Relaxed structures: InSb

The crystal structure of InSb was changed from P4/mmm to Cmcm, Cmmm or zinc blende. The composition was held, and the atoms and the lattice relaxed within each structure's symmetry.

InSb (P4/mmm), started as P4/mmm, unstable to distortion according to a learned potential, relaxed in r2SCAN (VASP):
{"group": "P4/mmm", "cell": {"a": 3.342, "c": 4.946}, "sites": [["In", "1d", 0.5, 0.5, 0.5], ["Sb", "1a", 0, 0, 0]]}

InSb (P4/mmm), started as P4/mmm, unstable to distortion according to a learned potential, relaxed in PBEsol (VASP):
{"group": "P4/mmm", "cell": {"a": 3.301, "c": 4.87}, "sites": [["In", "1d", 0.5, 0.5, 0.5], ["Sb", "1a", 0, 0, 0]]}

InSb (P4/mmm), started as P4/mmm, unstable to distortion according to a learned potential, relaxed in optB88-vdW (SIESTA):
{"group": "P4/mmm", "cell": {"a": 3.401, "c": 5.065}, "sites": [["In", "1d", 0.5, 0.5, 0.5], ["Sb", "1a", 0, 0, 0]]}

InSb (Cmcm), relaxed in optB88-vdW (SIESTA):
{"group": "Cmcm", "cell": {"a": 6.169, "b": 6.269, "c": 18.83}, "sites": [["In", "4c", 0, 0.065, 0.75], ["In", "8f", 0, 0.4512, 0.5907], ["Sb", "4c", 0, 0.4395, 0.25], ["Sb", "8f", 0, 0.0493, 0.0756]]}

InSb (F-43m), relaxed in optB88-vdW (SIESTA):
{"group": "F-43m", "cell": {"a": 6.654}, "sites": [["In", "4a", 0, 0, 0], ["Sb", "4c", 0.25, 0.25, 0.25]]}
